Relaxed structures: Ir3Co5Ni2

The amount of Au in Ir3Co5Ni2 was varied, by putting it in place of one Ir atom (next to 9 Ir and 3 Ni) in cells of 30 and 20 atoms. In each cell the atoms and the lattice relaxed.

Au substituting for Ir (next to 9 Ir and 3 Ni) in Ir3Co5Ni2 (P3m1), 11.1% Au, spin-polarized, relaxed in PBEsol (VASP):
{"group": "P31m", "cell": {"a": 4.506, "c": 20.354}, "sites": [["Au", "1a", 0, 0, 0.4658], ["Co", "1a", 0, 0, 0.242], ["Co", "1a", 0, 0, 0.658], ["Co", "1a", 0, 0, 0.8477], ["Co", "2b", "1/3", "2/3", 0.2413], ["Co", "2b", "1/3", "2/3", 0.6605], ["Co", "2b", "1/3", "2/3", 0.8476], ["Co", "3c", 0, 0.3321, 0.7524], ["Co", "3c", 0, 0.3336, 0.9407], ["Ir", "1a", 0, 0, 0.0429], ["Ir", "2b", "1/3", "2/3", 0.0427], ["Ir", "2b", "1/3", "2/3", 0.456], ["Ir", "3c", 0, 0.333, 0.3426], ["Ni", "3c", 0, 0.3329, 0.1475], ["Ni", "3c", 0, 0.3532, 0.5659]]}

Au substituting for Ir (next to 9 Ir and 3 Ni) in Ir3Co5Ni2 (P3m1), 16.7% Au, spin-polarized, relaxed in PBEsol (VASP):
20
Lattice="2.6041 0 0 -1.3021 2.2552 0 0 0 40.8116" pbc="T T T"
Ir 1.302 0.752 0.761
Ni 0 0 2.891
Co 1.302 0.752 4.806
Ir 0 0 6.85
Au 1.302 0.752 9.423
Ni 0 0 11.694
Co 1.302 0.752 13.583
Co 0 0 15.472
Co 1.302 0.752 17.408
Co 0 0 19.3
Ir 1.302 0.752 21.374
Ni 0 0 23.499
Co 1.302 0.752 25.413
Ir 0 0 27.481
Ir 1.302 0.752 29.751
Ni 0 0 31.861
Co 1.302 0.752 33.782
Co 0 0 35.667
Co 1.302 0.752 37.604
Co 0 0 39.497
